Relaxed structures: NbP

A uniaxial stress strained NbP along [110]. Positive strain is tensile. The atoms and the rest of the lattice relaxed, so that the only stress is the imposed one.

NbP (I41md), relaxed in LDA (VASP):
{"group": "I4_1md", "cell": {"a": 3.317, "c": 11.277}, "sites": [["Nb", "4a", 0, 0, 0.2498], ["P", "4a", 0, 0, 0.6676]]}

NbP (I41md), relaxed in WC (SIESTA):
{"group": "I4_1md", "cell": {"a": 3.33, "c": 11.338}, "sites": [["Nb", "4a", 0, 0, 0.2499], ["P", "4a", 0, 0, 0.6675]]}

NbP (I41md), -1% uniaxial strain along [110], relaxed in PBEsol (GPAW):
{"group": "Fdd2", "cell": {"a": 4.647, "b": 4.691, "c": 11.354}, "sites": [["Nb", "8a", 0, 0, 0.7499], ["P", "8a", 0, 0, 0.3328]]}

NbP (I41md), -1% uniaxial strain along [110], relaxed in WC (SIESTA):
{"group": "Fdd2", "cell": {"a": 4.662, "b": 4.706, "c": 11.408}, "sites": [["Nb", "8a", 0, 0, 0.7498], ["P", "8a", 0, 0, 0.3328]]}

NbP (I41md), -2% uniaxial strain along [110], relaxed in PBEsol (GPAW):
{"group": "Fdd2", "cell": {"a": 4.6, "b": 4.691, "c": 11.409}, "sites": [["Nb", "8a", 0, 0, 0.7496], ["P", "8a", 0, 0, 0.3331]]}

NbP (I41md), -2% uniaxial strain along [110], relaxed in WC (SIESTA):
{"group": "Fdd2", "cell": {"a": 4.615, "b": 4.706, "c": 11.464}, "sites": [["Nb", "8a", 0, 0, 0.7495], ["P", "8a", 0, 0, 0.3331]]}

NbP (I41md), -3% uniaxial strain along [110], relaxed in PBEsol (GPAW):
{"group": "Fdd2", "cell": {"a": 4.553, "b": 4.689, "c": 11.475}, "sites": [["Nb", "8a", 0, 0, 0.7492], ["P", "8a", 0, 0, 0.3334]]}

NbP (I41md), -3% uniaxial strain along [110], relaxed in LDA (VASP):
{"group": "Fdd2", "cell": {"a": 4.551, "b": 4.688, "c": 11.464}, "sites": [["Nb", "8a", 0, 0, 0.7493], ["P", "8a", 0, 0, 0.3333]]}

NbP (I41md), -3% uniaxial strain along [110], relaxed in r2SCAN (VASP):
{"group": "Fdd2", "cell": {"a": 4.577, "b": 4.716, "c": 11.633}, "sites": [["Nb", "8a", 0, 0, 0.749], ["P", "8a", 0, 0, 0.3336]]}

NbP (I41md), -3% uniaxial strain along [110], relaxed in WC (SIESTA):
{"group": "Fdd2", "cell": {"a": 4.568, "b": 4.704, "c": 11.529}, "sites": [["Nb", "8a", 0, 0, 0.7492], ["P", "8a", 0, 0, 0.3334]]}

NbP (I41md), -3% uniaxial strain along [110], other dimensions held, relaxed in PBEsol (GPAW):
{"group": "Fdd2", "cell": {"a": 4.553, "b": 4.694, "c": 11.284}, "sites": [["Nb", "8a", 0, 0, 0.7497], ["P", "8a", 0, 0, 0.3329]]}

NbP (I41md), -3% uniaxial strain along [110], other dimensions held, relaxed in WC (SIESTA):
{"group": "Fdd2", "cell": {"a": 4.568, "b": 4.709, "c": 11.337}, "sites": [["Nb", "8a", 0, 0, 0.7497], ["P", "8a", 0, 0, 0.333]]}
